Relaxed structures: MgLa2GeO6

In MgLa2GeO6, one Mg atom in 4 was replaced by Hf, Ta or Ir. All runs used one cell of 40 atoms, in which the atoms and the lattice relaxed.

MgLa2GeO6 (R-3), relaxed in SOGGA (VASP):
{"group": "R-3", "cell": {"a": 5.496, "c": 13.222}, "sites": [["Ge", "3a", 0, 0, 0], ["La", "6c", 0, 0, 0.2492], ["Mg", "3b", 0, 0, 0.5], ["O", "18f", 0.0141, 0.5687, 0.7481]]}

Hf substituting for Mg in MgLa2GeO6 (R-3), 1 in 4, spin-polarized, relaxed in r2SCAN (our DFT code):
{"group": "R-3", "cell": {"a": 11.187, "c": 13.281}, "sites": [["Ge", "3b", 0, 0, 0.5], ["Ge", "9d", 0, 0.5, 0.5], ["Hf", "3a", 0, 0, 0], ["La", "6c", 0, 0, 0.2469], ["La", "18f", 0.0118, 0.5033, 0.2519], ["Mg", "9e", 0, 0.5, 0], ["O", "18f", 0.0017, 0.2194, 0.7606], ["O", "18f", 0.0127, 0.7303, 0.7472], ["O", "18f", 0.052, 0.867, 0.9206], ["O", "18f", 0.0629, 0.1598, 0.4192]]}

Hf substituting for Mg in MgLa2GeO6 (R-3), 1 in 4, spin-polarized, relaxed in PBEsol (our DFT code):
{"group": "R-3", "cell": {"a": 11.162, "c": 13.245}, "sites": [["Ge", "3b", 0, 0, 0.5], ["Ge", "9d", 0, 0.5, 0.5], ["Hf", "3a", 0, 0, 0], ["La", "6c", 0, 0, 0.2468], ["La", "18f", 0.0121, 0.5028, 0.2524], ["Mg", "9e", 0, 0.5, 0], ["O", "18f", 0.0009, 0.2169, 0.7603], ["O", "18f", 0.0139, 0.7276, 0.7452], ["O", "18f", 0.0467, 0.8648, 0.9194], ["O", "18f", 0.0609, 0.1604, 0.419]]}

Hf substituting for Mg in MgLa2GeO6 (R-3), 1 in 4, spin-polarized, relaxed in SOGGA (VASP):
{"group": "R-3", "cell": {"a": 11.119, "c": 13.177}, "sites": [["Ge", "3b", 0, 0, 0.5], ["Ge", "9d", 0, 0.5, 0.5], ["Hf", "3a", 0, 0, 0], ["La", "6c", 0, 0, 0.2466], ["La", "18f", 0.0121, 0.503, 0.2522], ["Mg", "9e", 0, 0.5, 0], ["O", "18f", 0.001, 0.2179, 0.7601], ["O", "18f", 0.0128, 0.7286, 0.7462], ["O", "18f", 0.0493, 0.8661, 0.9207], ["O", "18f", 0.0619, 0.1605, 0.4189]]}

Hf substituting for Mg in MgLa2GeO6 (R-3), 1 in 4, spin-polarized, relaxed in r2SCAN+D3(BJ)-ATM (our DFT code):
{"group": "R-3", "cell": {"a": 11.158, "c": 13.251}, "sites": [["Ge", "3b", 0, 0, 0.5], ["Ge", "9d", 0, 0.5, 0.5], ["Hf", "3a", 0, 0, 0], ["La", "6c", 0, 0, 0.2469], ["La", "18f", 0.0119, 0.5033, 0.2517], ["Mg", "9e", 0, 0.5, 0], ["O", "18f", 0.0015, 0.2199, 0.7605], ["O", "18f", 0.0124, 0.7308, 0.7472], ["O", "18f", 0.0526, 0.8678, 0.9206], ["O", "18f", 0.0636, 0.1599, 0.4191]]}

Ta substituting for Mg in MgLa2GeO6 (R-3), 1 in 4, spin-polarized, relaxed in r2SCAN (our DFT code):
{"group": "R-3", "cell": {"a": 11.171, "c": 13.281}, "sites": [["Ge", "3b", 0, 0, 0.5], ["Ge", "9d", 0, 0.5, 0.5], ["La", "6c", 0, 0, 0.2482], ["La", "18f", 0.0082, 0.5013, 0.252], ["Mg", "9e", 0, 0.5, 0], ["O", "18f", 0.0011, 0.2171, 0.7611], ["O", "18f", 0.013, 0.7289, 0.7468], ["O", "18f", 0.0501, 0.8639, 0.9197], ["O", "18f", 0.0599, 0.1595, 0.4188], ["Ta", "3a", 0, 0, 0]]}

Ta substituting for Mg in MgLa2GeO6 (R-3), 1 in 4, spin-polarized, relaxed in PBEsol (our DFT code):
{"group": "R-3", "cell": {"a": 11.138, "c": 13.212}, "sites": [["Ge", "3b", 0, 0, 0.5], ["Ge", "9d", 0, 0.5, 0.5], ["La", "6c", 0, 0, 0.2473], ["La", "18f", 0.0092, 0.5014, 0.2524], ["Mg", "9e", 0, 0.5, 0], ["O", "18f", 0.0007, 0.2161, 0.7609], ["O", "18f", 0.0135, 0.7276, 0.7457], ["O", "18f", 0.0469, 0.8633, 0.9198], ["O", "18f", 0.0594, 0.1601, 0.4186], ["Ta", "3a", 0, 0, 0]]}

Ta substituting for Mg in MgLa2GeO6 (R-3), 1 in 4, spin-polarized, relaxed in SOGGA (VASP):
{"group": "R-3", "cell": {"a": 11.118, "c": 13.154}, "sites": [["Ge", "3b", 0, 0, 0.5], ["Ge", "9d", 0, 0.5, 0.5], ["La", "6c", 0, 0, 0.2481], ["La", "18f", 0.0086, 0.5012, 0.2522], ["Mg", "9e", 0, 0.5, 0], ["O", "18f", 0.0009, 0.2156, 0.7606], ["O", "18f", 0.0121, 0.7273, 0.7467], ["O", "18f", 0.0486, 0.8629, 0.9214], ["O", "18f", 0.0584, 0.1598, 0.4183], ["Ta", "3a", 0, 0, 0]]}

Ta substituting for Mg in MgLa2GeO6 (R-3), 1 in 4, spin-polarized, relaxed in r2SCAN+D3(BJ)-ATM (our DFT code):
{"group": "R-3", "cell": {"a": 11.147, "c": 13.245}, "sites": [["Ge", "3b", 0, 0, 0.5], ["Ge", "9d", 0, 0.5, 0.5], ["La", "6c", 0, 0, 0.2481], ["La", "18f", 0.0084, 0.5013, 0.2519], ["Mg", "9e", 0, 0.5, 0], ["O", "18f", 0.0009, 0.2171, 0.7611], ["O", "18f", 0.0127, 0.7292, 0.7468], ["O", "18f", 0.0504, 0.864, 0.9199], ["O", "18f", 0.0604, 0.1596, 0.4187], ["Ta", "3a", 0, 0, 0]]}

Ta substituting for Mg in MgLa2GeO6 (R-3), 1 in 4, spin-polarized, relaxed in HSE06 (our DFT code):
{"group": "R-3", "cell": {"a": 11.166, "c": 13.231}, "sites": [["Ge", "3b", 0, 0, 0.5], ["Ge", "9d", 0, 0.5, 0.5], ["La", "6c", 0, 0, 0.2503], ["La", "18f", 0.0071, 0.5003, 0.2523], ["Mg", "9e", 0, 0.5, 0], ["O", "18f", 0.0013, 0.2145, 0.7616], ["O", "18f", 0.0127, 0.7275, 0.7471], ["O", "18f", 0.0503, 0.861, 0.9213], ["O", "18f", 0.057, 0.1589, 0.4187], ["Ta", "3a", 0, 0, 0]]}

Ir substituting for Mg in MgLa2GeO6 (R-3), 1 in 4, spin-polarized, relaxed in r2SCAN (our DFT code):
{"group": "R-3", "cell": {"a": 11.156, "c": 13.289}, "sites": [["Ge", "3b", 0, 0, 0.5], ["Ge", "9d", 0, 0.5, 0.5], ["Ir", "3a", 0, 0, 0], ["La", "6c", 0, 0, 0.2448], ["La", "18f", 0.0082, 0.5008, 0.2526], ["Mg", "9e", 0, 0.5, 0], ["O", "18f", 0.001, 0.217, 0.7605], ["O", "18f", 0.0139, 0.7281, 0.7455], ["O", "18f", 0.0471, 0.8629, 0.917], ["O", "18f", 0.0589, 0.1596, 0.4189]]}

Ir substituting for Mg in MgLa2GeO6 (R-3), 1 in 4, spin-polarized, relaxed in PBEsol (our DFT code):
{"group": "R-3", "cell": {"a": 11.135, "c": 13.187}, "sites": [["Ge", "3b", 0, 0, 0.5], ["Ge", "9d", 0, 0.5, 0.5], ["Ir", "3a", 0, 0, 0], ["La", "6c", 0, 0, 0.2444], ["La", "18f", 0.0082, 0.5006, 0.2528], ["Mg", "9e", 0, 0.5, 0], ["O", "18f", 0.001, 0.2151, 0.7599], ["O", "18f", 0.0127, 0.7261, 0.7459], ["O", "18f", 0.0458, 0.8622, 0.9191], ["O", "18f", 0.056, 0.1597, 0.4183]]}

Ir substituting for Mg in MgLa2GeO6 (R-3), 1 in 4, spin-polarized, relaxed in SOGGA (VASP):
{"group": "R-3", "cell": {"a": 11.108, "c": 13.147}, "sites": [["Ge", "3b", 0, 0, 0.5], ["Ge", "9d", 0, 0.5, 0.5], ["Ir", "3a", 0, 0, 0], ["La", "6c", 0, 0, 0.2448], ["La", "18f", 0.0081, 0.5005, 0.2526], ["Mg", "9e", 0, 0.5, 0], ["O", "18f", 0.0007, 0.215, 0.7601], ["O", "18f", 0.0122, 0.7263, 0.7461], ["O", "18f", 0.0464, 0.8619, 0.9198], ["O", "18f", 0.0564, 0.1597, 0.4182]]}

Ir substituting for Mg in MgLa2GeO6 (R-3), 1 in 4, spin-polarized, relaxed in r2SCAN+D3(BJ)-ATM (our DFT code):
{"group": "R-3", "cell": {"a": 11.131, "c": 13.255}, "sites": [["Ge", "3b", 0, 0, 0.5], ["Ge", "9d", 0, 0.5, 0.5], ["Ir", "3a", 0, 0, 0], ["La", "6c", 0, 0, 0.2448], ["La", "18f", 0.0082, 0.5008, 0.2524], ["Mg", "9e", 0, 0.5, 0], ["O", "18f", 0.0007, 0.2171, 0.7606], ["O", "18f", 0.0137, 0.7285, 0.7455], ["O", "18f", 0.0474, 0.8631, 0.9172], ["O", "18f", 0.0594, 0.1597, 0.4188]]}
